Relaxed structures: MgCdTe2

In MgCdTe2, one Te atom in 16 was replaced by S or Se. All runs used one cell of 32 atoms, in which the atoms and the lattice relaxed.

S substituting for Te in MgCdTe2 (P-4m2), 1 in 16, relaxed in PBE (VASP):
{"group": "Fmm2", "cell": {"a": 18.452, "b": 18.454, "c": 12.976}, "sites": [["Cd", "8d", 0.1165, 0, 0.3654], ["Cd", "8d", 0.1266, 0, 0.8752], ["Cd", "16e", 0.1235, 0.2488, 0.8762], ["Mg", "8c", 0, 0.1118, 0.1376], ["Mg", "8c", 0, 0.1265, 0.6252], ["Mg", "16e", 0.2496, 0.1248, 0.623], ["S", "4a", 0, 0, 0.2464], ["Te", "4a", 0, 0, 0.7468], ["Te", "8b", 0.25, 0.25, 0.2474], ["Te", "8c", 0, 0.2459, 0.2446], ["Te", "8d", 0.2473, 0, 0.2462], ["Te", "16e", 0.1225, 0.1237, 0.0068], ["Te", "16e", 0.1237, 0.1232, 0.4999]]}

Se substituting for Te in MgCdTe2 (P-4m2), 1 in 16, relaxed in PBE (VASP):
{"group": "Fmm2", "cell": {"a": 18.507, "b": 18.508, "c": 13.017}, "sites": [["Cd", "8d", 0.12, 0, 0.3692], ["Cd", "8d", 0.126, 0, 0.8751], ["Cd", "16e", 0.1241, 0.2492, 0.8758], ["Mg", "8c", 0, 0.1168, 0.1327], ["Mg", "8c", 0, 0.1259, 0.6251], ["Mg", "16e", 0.2497, 0.125, 0.6238], ["Se", "4a", 0, 0, 0.2467], ["Te", "4a", 0, 0, 0.7468], ["Te", "8b", 0.25, 0.25, 0.2472], ["Te", "8c", 0, 0.2475, 0.2454], ["Te", "8d", 0.2484, 0, 0.2463], ["Te", "16e", 0.1235, 0.1242, 0.0054], ["Te", "16e", 0.1242, 0.124, 0.5012]]}
